Relaxed structures: Fe5Ir

Films of Fe5Ir with (101) faces were cut to different thicknesses. Each has the bulk's composition, and bare surfaces. Indices refer to the conventional cell of the ordered crystal (P4/mmm). On the cubic axes of the simpler crystal in which Fe and Ir aren't told apart, (101) is of the type {310}. The in-plane lattice was held at the bulk's, and all atoms relaxed.

Fe5Ir (P4/mmm), spin-polarized, relaxed in PBEsol:
{"group": "P4/mmm", "cell": {"a": 2.803, "c": 8.78}, "sites": [["Fe", "1a", 0, 0, 0], ["Fe", "2g", 0, 0, 0.3155], ["Fe", "2h", 0.5, 0.5, 0.1592], ["Ir", "1d", 0.5, 0.5, 0.5]]}

The (101) surface of Fe5Ir (P4/mmm), 8.0 Å film, spin-polarized, relaxed in r2SCAN:
18
Lattice="9.2104 0 0 0 2.913 0 0 0 20.1644" pbc="T T F"
Fe 5.767 0 6.5
Fe 1.176 1.457 6.487
Fe 8.465 0 7.293
Ir 3.874 1.457 7.294
Fe 1.931 0 8.221
Fe 6.661 1.457 8.237
Fe 0.092 1.457 9.148
Fe 4.814 0 9.156
Fe 7.501 0 10.082
Ir 2.896 1.457 10.082
Fe 0.977 0 11.008
Fe 5.699 1.457 11.017
Fe 3.86 0 11.943
Fe 8.341 1.457 11.928
Fe 6.536 0 12.871
Ir 1.918 1.457 12.87
Fe 0.024 0 13.664
Fe 4.615 1.457 13.678

The (101) surface of Fe5Ir (P4/mmm), 8.0 Å film, spin-polarized, relaxed in PBEsol:
18
Lattice="9.2157 0 0 0 2.803 0 0 0 20.1644" pbc="T T F"
Fe 5.738 0 6.611
Fe 1.088 1.401 6.58
Fe 8.4 0 7.352
Ir 3.8 1.401 7.448
Fe 1.808 0 8.25
Fe 6.643 1.401 8.287
Fe 4.881 0 9.226
Fe 0.043 1.401 9.159
Fe 7.505 0 10.082
Ir 2.897 1.401 10.082
Fe 0.914 0 10.938
Fe 5.751 1.401 11.005
Fe 3.986 0 11.914
Fe 8.367 1.401 11.877
Ir 1.995 1.401 12.717
Fe 6.61 0 12.813
Fe 0.057 0 13.554
Fe 4.707 1.401 13.584

The (101) surface of Fe5Ir (P4/mmm), 10.7 Å film, spin-polarized, relaxed in r2SCAN:
24
Lattice="9.2104 0 0 0 2.913 0 0 0 22.8362" pbc="T T F"
Fe 1.208 1.457 6.447
Fe 5.792 0 6.456
Fe 8.492 0 7.228
Ir 3.903 1.457 7.262
Fe 1.966 0 8.185
Fe 6.691 1.457 8.187
Fe 4.85 0 9.114
Fe 0.118 1.457 9.084
Fe 7.537 0 10.035
Ir 2.935 1.457 10.063
Fe 0.988 0 10.919
Fe 5.749 1.457 10.967
Fe 3.948 0 11.917
Fe 8.398 1.457 11.869
Fe 6.61 0 12.801
Ir 2.001 1.457 12.773
Fe 0.087 0 13.722
Fe 4.818 1.457 13.752
Fe 7.456 1.457 14.649
Fe 2.971 0 14.652
Fe 5.655 0 15.608
Ir 1.033 1.457 15.574
Fe 8.355 0 16.38
Fe 3.729 1.457 16.39

The (101) surface of Fe5Ir (P4/mmm), 10.7 Å film, spin-polarized, relaxed in PBEsol:
24
Lattice="9.2157 0 0 0 2.803 0 0 0 22.8362" pbc="T T F"
Fe 5.741 0 6.608
Fe 1.11 1.401 6.59
Fe 8.401 0 7.343
Ir 3.784 1.401 7.429
Fe 1.825 0 8.268
Fe 6.638 1.401 8.289
Fe 0.042 1.401 9.145
Fe 4.853 0 9.21
Fe 7.507 0 10.086
Ir 2.892 1.401 10.133
Fe 0.898 0 10.911
Fe 5.751 1.401 10.982
Fe 4.041 0 11.925
Fe 8.404 1.401 11.855
Fe 6.648 0 12.75
Ir 2.047 1.401 12.704
Fe 0.086 0 13.626
Fe 4.897 1.401 13.691
Fe 7.517 1.401 14.547
Fe 3.115 0 14.568
Ir 1.155 1.401 15.407
Fe 5.754 0 15.493
Fe 8.414 0 16.229
Fe 3.83 1.401 16.247
